Relaxed structures from a DFT study of Br on O's site in Al2O3 (R-3c)

They can include metastable forms and reference structures, such as a clean host or a free molecule. Learned potentials proposed many of the starting structures, and made any amorphous part.

A periodic cell (Al32BrO47, charge +3), relaxed in DD-RSH-CAM:
80
Lattice="-4.7595 -8.2436 0 -9.5189 0 0 -4.7595 -2.7479 -8.6638" pbc="T T T"
Al -9.625 -8.207 -8.483
Al -11.974 -4.235 -8.486
Al -7.203 -4.11 -8.503
Al -14.291 -8.228 -8.43
O -8.768 -9.62 -7.822
O -6.537 -2.622 -7.66
O -13.407 -9.613 -7.561
O -11.228 -8.35 -7.595
O -15.975 -8.276 -7.586
O -13.576 -6.744 -7.56
O -8.873 -6.717 -7.625
O -11.012 -5.494 -7.574
O -6.238 -5.441 -7.606
O -13.597 -4.226 -7.612
O -8.815 -4.231 -7.595
O -11.262 -2.794 -7.378
Al -4.934 -2.689 -6.972
Al -7.284 -6.652 -6.856
Al -11.908 -6.87 -6.732
Al -9.35 -2.79 -6.65
Al -11.892 -9.58 -6.268
Al -14.25 -5.498 -6.271
Al -9.563 -5.5 -6.26
Al -15.966 -8.673 -5.895
Br -12.285 -2.572 -5.942
O -10.191 -9.778 -5.485
O -7.852 -5.562 -5.457
O -12.549 -8.126 -5.368
O -7.916 -7.954 -5.403
O -15.181 -7.021 -5.443
O -10.426 -6.876 -5.399
O -12.599 -5.613 -5.399
O -10.154 -4.032 -5.351
O -5.417 -3.986 -5.428
O -7.979 -2.752 -5.399
O -14.732 -9.696 -5.336
Al -9.51 -8.282 -4.584
Al -7.125 -4.138 -4.592
Al -14.072 -8.221 -4.395
Al -11.729 -4.332 -4.406
Al -11.819 -6.925 -4.073
Al -7.188 -6.83 -4.035
Al -9.442 -2.754 -4.006
Al -4.907 -2.803 -4.01
O -3.942 -1.379 -3.465
O -6.213 -8.269 -3.32
O -6.394 -5.37 -3.303
O -3.8 -4.108 -3.319
O -11.133 -2.9 -3.254
O -10.922 -8.295 -3.231
O -13.488 -6.982 -3.212
O -8.813 -6.999 -3.194
O -11.14 -5.463 -3.18
O -8.574 -4.146 -3.229
O -6.464 -2.864 -3.218
O -8.758 -1.257 -3.171
Al -2.392 -1.381 -2.458
Al -9.505 -5.49 -2.375
Al -4.76 -5.489 -2.438
Al -7.132 -1.368 -2.375
Al -9.588 -8.173 -1.854
Al -11.914 -4.093 -1.876
Al -7.169 -4.13 -1.922
Al -14.291 -8.241 -1.849
O -5.573 -6.736 -1.176
O -7.923 -8.369 -1.139
O -8.109 -5.5 -1.081
O -12.876 -5.431 -1.123
O -10.269 -4.236 -1.071
O -5.525 -4.217 -1.116
O -7.902 -2.654 -1.079
O -3.145 -2.62 -1.111
O -10.482 -1.368 -1.1
O -5.708 -1.363 -1.062
O -12.616 -8.369 -1.05
O -10.331 -6.766 -0.977
Al -7.192 -6.87 -0.285
Al -12.054 -6.784 -0.254
Al -9.569 -2.75 -0.255
Al -4.797 -2.74 -0.255

A periodic cell (Al32BrO47, charge +2, net moment 1 μB), relaxed in DD-RSH-CAM:
80
Lattice="-4.7595 -8.2436 0 -9.5189 0 0 -4.7595 -2.7479 -8.6638" pbc="T T T"
Al -9.595 -8.226 -8.468
Al -11.951 -4.216 -8.479
Al -7.188 -4.12 -8.481
Al -14.28 -8.24 -8.43
O -8.737 -9.626 -7.786
O -11.075 -2.728 -7.663
O -13.388 -9.616 -7.564
O -11.212 -8.36 -7.588
O -15.966 -8.283 -7.598
O -13.57 -6.754 -7.559
O -8.847 -6.736 -7.608
O -11.004 -5.5 -7.566
O -6.229 -5.454 -7.598
O -8.799 -4.254 -7.591
O -13.599 -4.248 -7.63
O -6.514 -2.631 -7.641
Al -4.904 -2.7 -6.961
Al -7.24 -6.682 -6.816
Al -11.909 -6.88 -6.732
Al -9.391 -2.799 -6.685
Al -11.909 -9.594 -6.258
Al -14.26 -5.506 -6.264
Al -9.549 -5.511 -6.256
Al -16.111 -8.874 -5.975
Br -12.453 -2.645 -5.732
O -10.245 -9.765 -5.449
O -14.773 -9.711 -5.354
O -12.581 -8.133 -5.379
O -7.936 -7.989 -5.394
O -15.221 -7.012 -5.45
O -10.441 -6.878 -5.399
O -12.612 -5.637 -5.386
O -7.856 -5.581 -5.444
O -10.158 -4.047 -5.356
O -5.451 -4.01 -5.418
O -8.003 -2.768 -5.407
Al -9.543 -8.276 -4.57
Al -7.129 -4.145 -4.584
Al -14.138 -8.228 -4.445
Al -11.735 -4.345 -4.399
Al -11.86 -6.937 -4.075
Al -7.176 -6.854 -4.052
Al -9.455 -2.769 -4.023
Al -4.879 -2.787 -4.017
O -6.225 -8.282 -3.296
O -6.4 -5.389 -3.286
O -3.813 -4.125 -3.277
O -4.029 -1.315 -3.309
O -10.958 -8.287 -3.238
O -13.526 -6.997 -3.23
O -8.809 -7.002 -3.214
O -11.148 -5.478 -3.181
O -8.585 -4.158 -3.225
O -11.126 -2.916 -3.219
O -6.457 -2.878 -3.227
O -8.772 -1.268 -3.194
Al -9.507 -5.522 -2.369
Al -4.761 -5.504 -2.421
Al -7.144 -1.38 -2.384
Al -2.393 -1.395 -2.428
Al -14.301 -8.255 -1.874
Al -9.553 -8.234 -1.903
Al -11.913 -4.115 -1.863
Al -7.164 -4.138 -1.925
O -5.562 -6.753 -1.157
O -12.634 -8.384 -1.077
O -7.905 -8.377 -1.114
O -12.858 -5.469 -1.108
O -8.093 -5.507 -1.078
O -10.261 -4.252 -1.064
O -5.517 -4.236 -1.101
O -7.893 -2.664 -1.081
O -3.134 -2.637 -1.089
O -10.477 -1.381 -1.093
O -5.702 -1.39 -1.083
O -10.293 -6.776 -1.019
Al -7.184 -6.881 -0.27
Al -9.552 -2.758 -0.251
Al -12.012 -6.845 -0.237
Al -4.79 -2.753 -0.246

A periodic cell (Al32BrO47, charge +1), relaxed in DD-RSH-CAM:
80
Lattice="-4.7595 -8.2436 0 -9.5189 0 0 -4.7595 -2.7479 -8.6638" pbc="T T T"
Al -7.175 -4.118 -8.458
Al -14.242 -8.204 -8.443
Al -9.528 -8.217 -8.434
Al -11.9 -4.102 -8.421
O -15.902 -8.21 -7.662
O -13.355 -9.589 -7.589
O -8.586 -9.573 -7.639
O -11.174 -8.35 -7.585
O -13.541 -6.724 -7.567
O -8.8 -6.724 -7.592
O -10.987 -5.47 -7.559
O -6.213 -5.441 -7.588
O -13.578 -4.204 -7.603
O -8.802 -4.225 -7.587
O -11.123 -2.557 -7.64
O -6.483 -2.619 -7.627
Al -4.896 -2.697 -6.899
Al -7.147 -6.745 -6.753
Al -9.49 -2.741 -6.755
Al -11.892 -6.868 -6.733
Al -16.442 -9.311 -6.443
Al -11.932 -9.596 -6.256
Al -9.517 -5.508 -6.268
Al -14.263 -5.476 -6.236
O -14.941 -9.687 -5.465
O -7.844 -8.08 -5.461
O -10.275 -9.739 -5.44
O -12.629 -8.142 -5.404
O -15.196 -6.855 -5.42
O -10.437 -6.888 -5.412
O -12.602 -5.664 -5.371
O -7.868 -5.602 -5.428
O -10.182 -4.058 -5.367
O -5.516 -4.006 -5.392
Br -12.646 -2.75 -5.416
O -8.063 -2.749 -5.416
Al -9.503 -8.266 -4.596
Al -14.276 -8.234 -4.564
Al -7.172 -4.146 -4.577
Al -11.682 -4.431 -4.391
Al -11.907 -6.996 -4.08
Al -7.133 -6.873 -4.099
Al -9.49 -2.756 -4.078
Al -4.897 -2.8 -3.934
O -6.227 -8.271 -3.274
O -8.78 -7.014 -3.265
O -10.972 -8.3 -3.245
O -13.559 -7.015 -3.241
O -11.143 -5.529 -3.169
O -6.415 -5.389 -3.247
O -8.596 -4.151 -3.244
O -3.826 -4.168 -3.194
O -11.122 -2.937 -3.193
O -6.483 -2.877 -3.205
O -8.803 -1.27 -3.245
O -4.06 -1.291 -3.23
Al -9.482 -5.537 -2.389
Al -4.768 -5.524 -2.398
Al -7.175 -1.38 -2.375
Al -2.381 -1.395 -2.411
Al -14.304 -8.255 -1.936
Al -9.526 -8.262 -1.929
Al -7.155 -4.125 -1.91
Al -11.905 -4.116 -1.843
O -12.64 -8.366 -1.097
O -7.879 -8.364 -1.1
O -10.23 -6.762 -1.091
O -5.502 -6.763 -1.095
O -12.831 -5.497 -1.084
O -8.063 -5.497 -1.084
O -10.229 -4.235 -1.078
O -5.5 -4.233 -1.074
O -7.88 -2.633 -1.069
O -3.122 -2.631 -1.072
O -10.461 -1.37 -1.091
O -5.702 -1.381 -1.077
Al -11.905 -6.878 -0.327
Al -7.154 -6.869 -0.259
Al -9.526 -2.732 -0.24
Al -4.784 -2.739 -0.233

A periodic cell (Al32BrO47, charge -1), relaxed in DD-RSH-CAM:
80
Lattice="-4.7595 -8.2436 0 -9.5189 0 0 -4.7595 -2.7479 -8.6638" pbc="T T T"
Al -9.538 -8.156 -8.484
Al -11.833 -4.136 -8.473
Al -7.18 -4.14 -8.469
Al -14.238 -8.223 -8.424
Al -4.756 -2.719 -7.858
O -8.494 -9.432 -7.663
O -13.358 -9.593 -7.579
O -11.158 -8.351 -7.562
O -15.874 -8.217 -7.626
O -13.549 -6.777 -7.565
O -8.793 -6.715 -7.586
O -10.979 -5.491 -7.558
O -6.22 -5.457 -7.567
O -13.506 -4.365 -7.623
O -8.801 -4.228 -7.579
O -11.099 -2.567 -7.643
O -6.527 -2.638 -7.543
Al -11.919 -6.889 -6.711
Al -7.149 -6.758 -6.724
Al -9.485 -2.736 -6.738
Al -16.459 -9.324 -6.401
Al -9.539 -5.508 -6.266
Al -11.851 -9.647 -6.199
Al -14.302 -5.441 -6.196
Br -12.833 -2.799 -5.605
O -14.967 -9.693 -5.431
O -12.636 -8.153 -5.382
O -7.855 -8.076 -5.438
O -15.212 -6.866 -5.391
O -10.445 -6.874 -5.407
O -12.616 -5.672 -5.37
O -7.906 -5.615 -5.42
O -10.215 -4.05 -5.39
O -8.091 -2.765 -5.395
O -10.356 -9.673 -5.244
O -5.576 -4.117 -5.25
Al -9.525 -8.254 -4.564
Al -7.205 -4.171 -4.556
Al -14.279 -8.241 -4.462
Al -11.75 -4.36 -4.421
Al -11.92 -6.969 -4.072
Al -7.139 -6.886 -4.076
Al -9.511 -2.748 -4.082
Al -4.969 -2.767 -4.043
O -6.251 -8.268 -3.253
O -11.174 -2.947 -3.267
O -10.951 -8.248 -3.221
O -13.558 -6.994 -3.229
O -8.784 -6.998 -3.244
O -11.155 -5.489 -3.199
O -6.478 -5.381 -3.231
O -8.634 -4.147 -3.239
O -3.841 -4.148 -3.22
O -6.504 -2.875 -3.189
O -8.804 -1.284 -3.239
O -4.047 -1.287 -3.231
Al -4.788 -5.503 -2.452
Al -9.505 -5.522 -2.381
Al -7.169 -1.364 -2.42
Al -2.388 -1.412 -2.447
Al -9.516 -8.266 -1.924
Al -11.926 -4.104 -1.877
Al -7.149 -4.122 -1.907
Al -14.319 -8.247 -1.609
O -12.401 -8.355 -1.172
O -5.629 -6.531 -1.178
O -10.568 -1.609 -1.192
O -7.868 -8.36 -1.082
O -10.202 -6.747 -1.083
O -12.824 -5.479 -1.116
O -8.085 -5.47 -1.065
O -10.255 -4.262 -1.086
O -5.499 -4.16 -1.072
O -3.166 -2.658 -1.072
O -7.871 -2.638 -1.084
O -5.64 -1.406 -1.076
Al -11.864 -6.843 -0.332
Al -7.171 -6.844 -0.233
Al -9.521 -2.793 -0.248
Al -4.765 -2.734 -0.227

A periodic cell (Al32BrO47, net moment 1 μB), relaxed in DD-RSH-CAM:
80
Lattice="-4.7595 -8.2436 0 -9.5189 0 0 -4.7595 -2.7479 -8.6638" pbc="T T T"
Al -9.532 -8.154 -8.461
Al -11.822 -4.139 -8.453
Al -14.23 -8.22 -8.417
Al -7.178 -4.142 -8.45
Al -4.73 -2.714 -7.818
O -8.515 -9.468 -7.693
O -13.512 -4.325 -7.654
O -13.34 -9.598 -7.572
O -11.151 -8.352 -7.555
O -15.878 -8.226 -7.628
O -13.544 -6.761 -7.558
O -8.786 -6.718 -7.578
O -6.21 -5.454 -7.558
O -8.792 -4.23 -7.57
O -11.094 -2.565 -7.635
O -6.476 -2.635 -7.586
O -10.971 -5.491 -7.548
Al -11.911 -6.887 -6.702
Al -7.143 -6.762 -6.718
Al -9.474 -2.74 -6.731
Al -16.436 -9.332 -6.39
Al -11.839 -9.64 -6.195
Al -9.53 -5.509 -6.248
Al -14.303 -5.445 -6.185
Br -12.829 -2.798 -5.589
O -14.95 -9.696 -5.425
O -12.628 -8.147 -5.379
O -7.844 -8.088 -5.435
O -15.207 -6.874 -5.388
O -10.44 -6.876 -5.39
O -12.616 -5.668 -5.364
O -7.894 -5.621 -5.404
O -10.207 -4.044 -5.375
O -8.072 -2.762 -5.394
O -10.351 -9.673 -5.236
O -5.567 -4.121 -5.239
Al -9.513 -8.258 -4.556
Al -14.265 -8.236 -4.517
Al -7.195 -4.17 -4.546
Al -11.746 -4.356 -4.41
Al -11.906 -6.968 -4.062
Al -7.131 -6.884 -4.068
Al -9.503 -2.749 -4.073
Al -4.964 -2.767 -4.031
O -6.222 -8.269 -3.234
O -10.967 -8.249 -3.185
O -13.56 -7.009 -3.211
O -8.779 -7.004 -3.24
O -11.15 -5.483 -3.188
O -6.456 -5.403 -3.196
O -8.62 -4.149 -3.234
O -3.827 -4.144 -3.206
O -11.157 -2.924 -3.236
O -6.497 -2.881 -3.175
O -8.805 -1.266 -3.217
O -4.045 -1.285 -3.218
Al -9.497 -5.525 -2.378
Al -4.77 -5.497 -2.422
Al -7.16 -1.376 -2.39
Al -2.393 -1.406 -2.42
Al -9.512 -8.263 -1.919
Al -11.914 -4.107 -1.873
Al -7.145 -4.126 -1.902
Al -14.306 -8.252 -1.822
O -12.508 -8.359 -1.112
O -7.869 -8.362 -1.077
O -10.202 -6.747 -1.077
O -5.559 -6.648 -1.112
O -12.817 -5.477 -1.109
O -8.07 -5.479 -1.058
O -10.242 -4.248 -1.079
O -5.489 -4.196 -1.063
O -7.861 -2.645 -1.077
O -3.133 -2.644 -1.061
O -10.508 -1.495 -1.125
O -5.657 -1.397 -1.063
Al -11.856 -6.834 -0.325
Al -7.175 -6.851 -0.227
Al -9.506 -2.793 -0.239
Al -4.757 -2.738 -0.222

A periodic cell (Al32BrO47, charge +2, net moment 1 μB), relaxed in HSE06:
80
Lattice="-4.7595 -8.2436 0 -9.5189 0 0 -4.7595 -2.7479 -8.6638" pbc="T T T"
Al -9.588 -8.229 -8.466
Al -11.936 -4.189 -8.462
Al -7.189 -4.122 -8.48
Al -14.278 -8.235 -8.436
O -8.732 -9.629 -7.762
O -13.395 -9.612 -7.57
O -11.207 -8.362 -7.587
O -15.965 -8.265 -7.616
O -13.567 -6.757 -7.559
O -8.849 -6.74 -7.61
O -11.003 -5.498 -7.564
O -6.225 -5.449 -7.597
O -8.802 -4.256 -7.593
O -13.589 -4.24 -7.616
O -11.114 -2.708 -7.611
O -6.52 -2.634 -7.638
Al -4.909 -2.706 -6.953
Al -7.241 -6.684 -6.824
Al -11.907 -6.881 -6.734
Al -9.423 -2.795 -6.703
Al -11.917 -9.601 -6.261
Al -14.262 -5.51 -6.262
Al -9.55 -5.512 -6.256
Al -16.111 -8.872 -5.994
Br -12.445 -2.643 -5.729
O -15.222 -7.015 -5.458
O -10.242 -9.771 -5.447
O -14.777 -9.716 -5.359
O -12.584 -8.136 -5.382
O -7.945 -7.996 -5.407
O -10.442 -6.879 -5.398
O -12.618 -5.634 -5.385
O -7.857 -5.581 -5.444
O -10.17 -4.049 -5.357
O -5.447 -4.009 -5.418
O -8.008 -2.773 -5.414
Al -9.544 -8.276 -4.573
Al -7.131 -4.143 -4.585
Al -14.144 -8.23 -4.447
Al -11.736 -4.347 -4.4
Al -11.862 -6.938 -4.072
Al -7.174 -6.854 -4.058
Al -9.454 -2.77 -4.032
Al -4.883 -2.791 -4.014
O -6.226 -8.281 -3.3
O -6.394 -5.389 -3.29
O -3.813 -4.124 -3.281
O -4.016 -1.323 -3.322
O -10.959 -8.293 -3.241
O -13.526 -6.993 -3.23
O -8.807 -7.003 -3.218
O -11.151 -5.484 -3.173
O -8.588 -4.16 -3.229
O -11.127 -2.912 -3.225
O -6.463 -2.875 -3.226
O -8.773 -1.271 -3.194
Al -9.506 -5.523 -2.369
Al -4.76 -5.504 -2.419
Al -7.146 -1.38 -2.376
Al -2.387 -1.397 -2.429
Al -14.296 -8.252 -1.873
Al -9.551 -8.234 -1.904
Al -11.91 -4.119 -1.862
Al -7.163 -4.138 -1.924
O -5.561 -6.755 -1.152
O -12.631 -8.377 -1.074
O -7.902 -8.376 -1.118
O -12.852 -5.478 -1.103
O -8.086 -5.507 -1.081
O -10.256 -4.242 -1.07
O -5.514 -4.235 -1.105
O -7.886 -2.661 -1.073
O -3.135 -2.64 -1.091
O -10.472 -1.38 -1.091
O -5.693 -1.387 -1.085
O -10.289 -6.779 -1.02
Al -7.185 -6.88 -0.27
Al -11.996 -6.856 -0.214
Al -9.542 -2.754 -0.249
Al -4.792 -2.754 -0.248

A periodic cell (Al32BrO47, charge +2, net moment 1 μB), relaxed in DD-RSH-CAM:
80
Lattice="-4.7595 -8.2436 0 -9.5189 0 0 -4.7595 -2.7479 -8.6638" pbc="T T T"
Al -11.948 -4.21 -8.49
Al -7.186 -4.118 -8.474
Al -14.255 -8.216 -8.427
Al -9.561 -8.207 -8.439
O -8.602 -9.573 -7.676
O -13.372 -9.606 -7.569
O -11.187 -8.355 -7.577
O -15.923 -8.217 -7.648
O -13.551 -6.736 -7.561
O -8.813 -6.722 -7.588
O -10.998 -5.483 -7.562
O -6.223 -5.436 -7.598
O -13.597 -4.227 -7.638
O -8.8 -4.231 -7.578
O -11.095 -2.681 -7.608
O -6.502 -2.621 -7.639
Al -4.91 -2.694 -6.944
Al -7.17 -6.697 -6.762
Al -11.899 -6.869 -6.727
Al -9.392 -2.77 -6.67
Al -11.906 -9.58 -6.254
Al -16.371 -9.15 -6.282
Al -9.527 -5.514 -6.254
Al -14.259 -5.492 -6.242
Br -12.523 -2.802 -5.642
O -10.232 -9.755 -5.456
O -14.906 -9.679 -5.437
O -12.611 -8.139 -5.392
O -7.872 -8.036 -5.419
O -15.203 -6.868 -5.425
O -10.436 -6.889 -5.403
O -12.597 -5.654 -5.372
O -7.864 -5.586 -5.423
O -5.475 -3.997 -5.405
O -8.029 -2.742 -5.398
O -10.155 -4.053 -5.342
Al -9.513 -8.267 -4.579
Al -7.147 -4.142 -4.571
Al -14.245 -8.216 -4.537
Al -11.69 -4.414 -4.365
Al -11.892 -6.983 -4.076
Al -7.14 -6.861 -4.075
Al -9.476 -2.763 -4.029
Al -4.886 -2.799 -3.984
O -6.223 -8.265 -3.275
O -6.409 -5.382 -3.253
O -4.028 -1.318 -3.298
O -10.962 -8.304 -3.244
O -13.548 -7.007 -3.236
O -8.793 -7.012 -3.234
O -11.142 -5.529 -3.155
O -8.587 -4.151 -3.226
O -3.812 -4.142 -3.25
O -11.133 -2.93 -3.211
O -6.468 -2.875 -3.217
O -8.797 -1.266 -3.234
Al -9.489 -5.531 -2.374
Al -4.765 -5.509 -2.414
Al -7.168 -1.38 -2.401
Al -2.387 -1.387 -2.426
Al -14.31 -8.253 -1.925
Al -9.543 -8.255 -1.917
Al -7.157 -4.138 -1.914
Al -11.91 -4.095 -1.846
O -12.641 -8.371 -1.085
O -7.896 -8.37 -1.109
O -5.516 -6.758 -1.103
O -12.856 -5.463 -1.108
O -8.084 -5.51 -1.076
O -10.246 -4.242 -1.076
O -5.511 -4.231 -1.078
O -7.894 -2.65 -1.085
O -3.137 -2.625 -1.082
O -10.476 -1.376 -1.103
O -5.709 -1.384 -1.072
O -10.279 -6.798 -1.022
Al -7.168 -6.876 -0.265
Al -11.993 -6.832 -0.334
Al -9.556 -2.744 -0.245
Al -4.787 -2.744 -0.23

A periodic cell (Al32BrO47, charge +2, atomic moments summing to 0.9 μB), relaxed in r2SCAN:
80
Lattice="-4.7595 -8.2436 0 -9.5189 0 0 -4.7595 -2.7479 -8.6638" pbc="T T T"
Al -7.174 -4.115 -8.452
Al -14.238 -8.204 -8.446
Al -9.535 -8.217 -8.425
Al -11.894 -4.104 -8.413
O -15.904 -8.189 -7.688
O -13.363 -9.587 -7.59
O -8.584 -9.586 -7.599
O -11.175 -8.348 -7.579
O -13.545 -6.712 -7.577
O -8.793 -6.73 -7.594
O -10.986 -5.468 -7.557
O -6.195 -5.422 -7.583
O -8.798 -4.228 -7.592
O -11.127 -2.566 -7.615
O -6.495 -2.618 -7.624
O -13.528 -4.153 -7.504
Al -4.923 -2.677 -6.864
Al -7.141 -6.738 -6.758
Al -9.475 -2.747 -6.758
Al -11.894 -6.865 -6.738
Al -16.425 -9.29 -6.45
Al -11.937 -9.59 -6.257
Al -9.511 -5.515 -6.275
Al -14.263 -5.475 -6.225
O -14.934 -9.685 -5.467
O -7.848 -8.089 -5.46
O -10.266 -9.746 -5.434
O -12.635 -8.141 -5.403
O -15.197 -6.855 -5.421
O -10.439 -6.881 -5.407
O -12.611 -5.666 -5.373
O -7.867 -5.602 -5.429
O -10.173 -4.059 -5.374
O -5.504 -3.993 -5.384
Br -12.573 -2.729 -5.353
O -8.052 -2.749 -5.418
Al -9.505 -8.259 -4.6
Al -14.28 -8.226 -4.557
Al -7.176 -4.148 -4.569
Al -11.658 -4.482 -4.417
Al -11.911 -7.012 -4.069
Al -7.135 -6.872 -4.096
Al -9.464 -2.743 -4.1
Al -4.921 -2.815 -3.937
O -6.234 -8.268 -3.271
O -8.784 -7.018 -3.263
O -4.04 -1.318 -3.269
O -10.965 -8.311 -3.241
O -13.56 -7.009 -3.234
O -6.421 -5.387 -3.248
O -3.829 -4.165 -3.209
O -8.61 -4.145 -3.244
O -11.134 -2.907 -3.237
O -6.501 -2.872 -3.196
O -8.802 -1.267 -3.242
O -11.153 -5.544 -3.148
Al -9.483 -5.535 -2.392
Al -4.782 -5.527 -2.397
Al -7.181 -1.377 -2.368
Al -2.384 -1.371 -2.392
Al -14.301 -8.25 -1.927
Al -9.534 -8.247 -1.924
Al -7.161 -4.119 -1.901
Al -11.934 -4.133 -1.847
O -12.642 -8.362 -1.079
O -7.886 -8.362 -1.107
O -10.233 -6.762 -1.076
O -5.506 -6.765 -1.084
O -12.846 -5.504 -1.077
O -8.066 -5.492 -1.084
O -10.247 -4.214 -1.111
O -5.504 -4.227 -1.077
O -3.121 -2.632 -1.082
O -10.454 -1.364 -1.081
O -5.693 -1.373 -1.077
O -7.89 -2.623 -1.048
Al -11.907 -6.872 -0.325
Al -7.159 -6.867 -0.259
Al -9.54 -2.742 -0.248
Al -4.781 -2.741 -0.236
